Relaxed structures: ZrTi4N5

Hydrostatic pressure was applied to ZrTi4N5. The atoms and the lattice relaxed at each pressure.

ZrTi4N5 (Immm), at 1.5 GPa, relaxed in PBEsol (Quantum ESPRESSO):
{"group": "Immm", "cell": {"a": 3.017, "b": 4.287, "c": 15.139}, "sites": [["N", "2d", 0, 0.5, 0], ["N", "4j", 0, 0.5, 0.2002], ["N", "4j", 0, 0.5, 0.3932], ["Ti", "4i", 0, 0, 0.2025], ["Ti", "4i", 0, 0, 0.3963], ["Zr", "2a", 0, 0, 0]]}

ZrTi4N5 (Immm), at 3 GPa, relaxed in PBEsol (Quantum ESPRESSO):
{"group": "Immm", "cell": {"a": 3.012, "b": 4.28, "c": 15.114}, "sites": [["N", "2d", 0, 0.5, 0], ["N", "4j", 0, 0.5, 0.2001], ["N", "4j", 0, 0.5, 0.3932], ["Ti", "4i", 0, 0, 0.2025], ["Ti", "4i", 0, 0, 0.3963], ["Zr", "2a", 0, 0, 0]]}

ZrTi4N5 (Immm), at 6 GPa, relaxed in PBEsol (Quantum ESPRESSO):
{"group": "Immm", "cell": {"a": 3.002, "b": 4.266, "c": 15.065}, "sites": [["N", "2d", 0, 0.5, 0], ["N", "4j", 0, 0.5, 0.2001], ["N", "4j", 0, 0.5, 0.3931], ["Ti", "4i", 0, 0, 0.2025], ["Ti", "4i", 0, 0, 0.3964], ["Zr", "2a", 0, 0, 0]]}
